Relaxed structures: Hf2RhNiCu2Al2

In Hf2RhNiCu2Al2, every Hf atom was replaced by Zr, Nb or Ta. Each began in the structure of Hf2RhNiCu2Al2, and the atoms and the lattice relaxed within its symmetry.

Hf2RhNiCu2Al2 (P-4m2), relaxed in LDA (VASP):
{"group": "P-4m2", "cell": {"a": 4.301, "c": 6.099}, "sites": [["Al", "2g", 0, 0.5, 0.7523], ["Cu", "1b", 0.5, 0.5, 0], ["Cu", "1d", 0, 0, 0.5], ["Hf", "2g", 0, 0.5, 0.2411], ["Ni", "1a", 0, 0, 0], ["Rh", "1c", 0.5, 0.5, 0.5]]}

Hf2RhNiCu2Al2 (P-4m2), relaxed in SG4 (VASP):
{"group": "P-4m2", "cell": {"a": 4.341, "c": 6.154}, "sites": [["Al", "2g", 0, 0.5, 0.7523], ["Cu", "1b", 0.5, 0.5, 0], ["Cu", "1d", 0, 0, 0.5], ["Hf", "2g", 0, 0.5, 0.2421], ["Ni", "1a", 0, 0, 0], ["Rh", "1c", 0.5, 0.5, 0.5]]}

Hf2RhNiCu2Al2 (P-4m2), relaxed in r2SCAN+rVV10 (our DFT code):
{"group": "P-4m2", "cell": {"a": 4.344, "c": 6.163}, "sites": [["Al", "2g", 0, 0.5, 0.7524], ["Cu", "1b", 0.5, 0.5, 0], ["Cu", "1d", 0, 0, 0.5], ["Hf", "2g", 0, 0.5, 0.2415], ["Ni", "1a", 0, 0, 0], ["Rh", "1c", 0.5, 0.5, 0.5]]}

Hf2RhNiCu2Al2 (P-4m2), relaxed in HSE12s (our DFT code):
{"group": "P-4m2", "cell": {"a": 4.376, "c": 6.179}, "sites": [["Al", "2g", 0, 0.5, 0.7518], ["Cu", "1b", 0.5, 0.5, 0], ["Cu", "1d", 0, 0, 0.5], ["Hf", "2g", 0, 0.5, 0.2435], ["Ni", "1a", 0, 0, 0], ["Rh", "1c", 0.5, 0.5, 0.5]]}

Zr2RhNiCu2Al2 (P-4m2), relaxed in PBEsol (our DFT code):
{"group": "P-4m2", "cell": {"a": 4.366, "c": 6.178}, "sites": [["Al", "2g", 0, 0.5, 0.7506], ["Cu", "1b", 0.5, 0.5, 0], ["Cu", "1d", 0, 0, 0.5], ["Ni", "1a", 0, 0, 0], ["Rh", "1c", 0.5, 0.5, 0.5], ["Zr", "2g", 0, 0.5, 0.2409]]}

Zr2RhNiCu2Al2 (P-4m2), relaxed in LDA (VASP):
{"group": "P-4m2", "cell": {"a": 4.333, "c": 6.131}, "sites": [["Al", "2g", 0, 0.5, 0.7504], ["Cu", "1b", 0.5, 0.5, 0], ["Cu", "1d", 0, 0, 0.5], ["Ni", "1a", 0, 0, 0], ["Rh", "1c", 0.5, 0.5, 0.5], ["Zr", "2g", 0, 0.5, 0.2401]]}

Zr2RhNiCu2Al2 (P-4m2), relaxed in SG4 (VASP):
{"group": "P-4m2", "cell": {"a": 4.37, "c": 6.183}, "sites": [["Al", "2g", 0, 0.5, 0.7506], ["Cu", "1b", 0.5, 0.5, 0], ["Cu", "1d", 0, 0, 0.5], ["Ni", "1a", 0, 0, 0], ["Rh", "1c", 0.5, 0.5, 0.5], ["Zr", "2g", 0, 0.5, 0.2411]]}

Zr2RhNiCu2Al2 (P-4m2), relaxed in r2SCAN+rVV10 (our DFT code):
{"group": "P-4m2", "cell": {"a": 4.376, "c": 6.194}, "sites": [["Al", "2g", 0, 0.5, 0.7506], ["Cu", "1b", 0.5, 0.5, 0], ["Cu", "1d", 0, 0, 0.5], ["Ni", "1a", 0, 0, 0], ["Rh", "1c", 0.5, 0.5, 0.5], ["Zr", "2g", 0, 0.5, 0.2407]]}

Zr2RhNiCu2Al2 (P-4m2), relaxed in HSE06 (our DFT code):
{"group": "P-4m2", "cell": {"a": 4.394, "c": 6.208}, "sites": [["Al", "2g", 0, 0.5, 0.7502], ["Cu", "1b", 0.5, 0.5, 0], ["Cu", "1d", 0, 0, 0.5], ["Ni", "1a", 0, 0, 0], ["Rh", "1c", 0.5, 0.5, 0.5], ["Zr", "2g", 0, 0.5, 0.2421]]}

Nb2RhNiCu2Al2 (P-4m2), relaxed in PBEsol (our DFT code):
{"group": "P-4m2", "cell": {"a": 4.275, "c": 6.057}, "sites": [["Al", "2g", 0, 0.5, 0.7547], ["Cu", "1b", 0.5, 0.5, 0], ["Cu", "1d", 0, 0, 0.5], ["Nb", "2g", 0, 0.5, 0.2418], ["Ni", "1a", 0, 0, 0], ["Rh", "1c", 0.5, 0.5, 0.5]]}

Nb2RhNiCu2Al2 (P-4m2), relaxed in LDA (VASP):
{"group": "P-4m2", "cell": {"a": 4.24, "c": 6.019}, "sites": [["Al", "2g", 0, 0.5, 0.755], ["Cu", "1b", 0.5, 0.5, 0], ["Cu", "1d", 0, 0, 0.5], ["Nb", "2g", 0, 0.5, 0.2412], ["Ni", "1a", 0, 0, 0], ["Rh", "1c", 0.5, 0.5, 0.5]]}

Nb2RhNiCu2Al2 (P-4m2), relaxed in SG4 (VASP):
{"group": "P-4m2", "cell": {"a": 4.276, "c": 6.057}, "sites": [["Al", "2g", 0, 0.5, 0.7549], ["Cu", "1b", 0.5, 0.5, 0], ["Cu", "1d", 0, 0, 0.5], ["Nb", "2g", 0, 0.5, 0.2421], ["Ni", "1a", 0, 0, 0], ["Rh", "1c", 0.5, 0.5, 0.5]]}

Nb2RhNiCu2Al2 (P-4m2), relaxed in r2SCAN+rVV10 (our DFT code):
{"group": "P-4m2", "cell": {"a": 4.279, "c": 6.075}, "sites": [["Al", "2g", 0, 0.5, 0.7547], ["Cu", "1b", 0.5, 0.5, 0], ["Cu", "1d", 0, 0, 0.5], ["Nb", "2g", 0, 0.5, 0.2413], ["Ni", "1a", 0, 0, 0], ["Rh", "1c", 0.5, 0.5, 0.5]]}

Nb2RhNiCu2Al2 (P-4m2), relaxed in HSE06 (our DFT code):
{"group": "P-4m2", "cell": {"a": 4.291, "c": 6.078}, "sites": [["Al", "2g", 0, 0.5, 0.7571], ["Cu", "1b", 0.5, 0.5, 0], ["Cu", "1d", 0, 0, 0.5], ["Nb", "2g", 0, 0.5, 0.2436], ["Ni", "1a", 0, 0, 0], ["Rh", "1c", 0.5, 0.5, 0.5]]}

Ta2RhNiCu2Al2 (P-4m2), relaxed in PBEsol (our DFT code):
{"group": "P-4m2", "cell": {"a": 4.268, "c": 6.062}, "sites": [["Al", "2g", 0, 0.5, 0.7555], ["Cu", "1b", 0.5, 0.5, 0], ["Cu", "1d", 0, 0, 0.5], ["Ni", "1a", 0, 0, 0], ["Rh", "1c", 0.5, 0.5, 0.5], ["Ta", "2g", 0, 0.5, 0.2422]]}

Ta2RhNiCu2Al2 (P-4m2), relaxed in LDA (VASP):
{"group": "P-4m2", "cell": {"a": 4.237, "c": 6.022}, "sites": [["Al", "2g", 0, 0.5, 0.7557], ["Cu", "1b", 0.5, 0.5, 0], ["Cu", "1d", 0, 0, 0.5], ["Ni", "1a", 0, 0, 0], ["Rh", "1c", 0.5, 0.5, 0.5], ["Ta", "2g", 0, 0.5, 0.2416]]}

Ta2RhNiCu2Al2 (P-4m2), relaxed in SG4 (VASP):
{"group": "P-4m2", "cell": {"a": 4.272, "c": 6.064}, "sites": [["Al", "2g", 0, 0.5, 0.7556], ["Cu", "1b", 0.5, 0.5, 0], ["Cu", "1d", 0, 0, 0.5], ["Ni", "1a", 0, 0, 0], ["Rh", "1c", 0.5, 0.5, 0.5], ["Ta", "2g", 0, 0.5, 0.2425]]}

Ta2RhNiCu2Al2 (P-4m2), relaxed in r2SCAN+rVV10 (our DFT code):
{"group": "P-4m2", "cell": {"a": 4.268, "c": 6.069}, "sites": [["Al", "2g", 0, 0.5, 0.7557], ["Cu", "1b", 0.5, 0.5, 0], ["Cu", "1d", 0, 0, 0.5], ["Ni", "1a", 0, 0, 0], ["Rh", "1c", 0.5, 0.5, 0.5], ["Ta", "2g", 0, 0.5, 0.2418]]}

Ta2RhNiCu2Al2 (P-4m2), relaxed in HSE12s (our DFT code):
{"group": "P-4m2", "cell": {"a": 4.279, "c": 6.075}, "sites": [["Al", "2g", 0, 0.5, 0.7581], ["Cu", "1b", 0.5, 0.5, 0], ["Cu", "1d", 0, 0, 0.5], ["Ni", "1a", 0, 0, 0], ["Rh", "1c", 0.5, 0.5, 0.5], ["Ta", "2g", 0, 0.5, 0.244]]}

Ta2RhNiCu2Al2 (P-4m2), relaxed in HSE06 (our DFT code):
{"group": "P-4m2", "cell": {"a": 4.284, "c": 6.085}, "sites": [["Al", "2g", 0, 0.5, 0.7576], ["Cu", "1b", 0.5, 0.5, 0], ["Cu", "1d", 0, 0, 0.5], ["Ni", "1a", 0, 0, 0], ["Rh", "1c", 0.5, 0.5, 0.5], ["Ta", "2g", 0, 0.5, 0.2437]]}

Ta2RhNiCu2Al2 (P-4m2), held on the lattice of Hf2RhNiCu2Al2, relaxed in r2SCAN (our DFT code):
{"group": "P-4m2", "cell": {"a": 4.357, "c": 6.179}, "sites": [["Al", "2g", 0, 0.5, 0.756], ["Cu", "1b", 0.5, 0.5, 0], ["Cu", "1d", 0, 0, 0.5], ["Ni", "1a", 0, 0, 0], ["Rh", "1c", 0.5, 0.5, 0.5], ["Ta", "2g", 0, 0.5, 0.2433]]}

Ta2RhNiCu2Al2 (P-4m2), held on the lattice of Hf2RhNiCu2Al2, relaxed in PBEsol (our DFT code):
{"group": "P-4m2", "cell": {"a": 4.34, "c": 6.156}, "sites": [["Al", "2g", 0, 0.5, 0.7558], ["Cu", "1b", 0.5, 0.5, 0], ["Cu", "1d", 0, 0, 0.5], ["Ni", "1a", 0, 0, 0], ["Rh", "1c", 0.5, 0.5, 0.5], ["Ta", "2g", 0, 0.5, 0.2434]]}

Ta2RhNiCu2Al2 (P-4m2), held on the lattice of Hf2RhNiCu2Al2, relaxed in LDA (VASP):
{"group": "P-4m2", "cell": {"a": 4.301, "c": 6.099}, "sites": [["Al", "2g", 0, 0.5, 0.7559], ["Cu", "1b", 0.5, 0.5, 0], ["Cu", "1d", 0, 0, 0.5], ["Ni", "1a", 0, 0, 0], ["Rh", "1c", 0.5, 0.5, 0.5], ["Ta", "2g", 0, 0.5, 0.2427]]}

Ta2RhNiCu2Al2 (P-4m2), held on the lattice of Hf2RhNiCu2Al2, relaxed in SG4 (VASP):
{"group": "P-4m2", "cell": {"a": 4.341, "c": 6.154}, "sites": [["Al", "2g", 0, 0.5, 0.7558], ["Cu", "1b", 0.5, 0.5, 0], ["Cu", "1d", 0, 0, 0.5], ["Ni", "1a", 0, 0, 0], ["Rh", "1c", 0.5, 0.5, 0.5], ["Ta", "2g", 0, 0.5, 0.2437]]}

Ta2RhNiCu2Al2 (P-4m2), held on the lattice of Hf2RhNiCu2Al2, relaxed in r2SCAN+rVV10 (our DFT code):
{"group": "P-4m2", "cell": {"a": 4.344, "c": 6.163}, "sites": [["Al", "2g", 0, 0.5, 0.756], ["Cu", "1b", 0.5, 0.5, 0], ["Cu", "1d", 0, 0, 0.5], ["Ni", "1a", 0, 0, 0], ["Rh", "1c", 0.5, 0.5, 0.5], ["Ta", "2g", 0, 0.5, 0.2431]]}

Ta2RhNiCu2Al2 (P-4m2), held on the lattice of Hf2RhNiCu2Al2, relaxed in HSE06 (our DFT code):
{"group": "P-4m2", "cell": {"a": 4.377, "c": 6.181}, "sites": [["Al", "2g", 0, 0.5, 0.758], ["Cu", "1b", 0.5, 0.5, 0], ["Cu", "1d", 0, 0, 0.5], ["Ni", "1a", 0, 0, 0], ["Rh", "1c", 0.5, 0.5, 0.5], ["Ta", "2g", 0, 0.5, 0.2453]]}
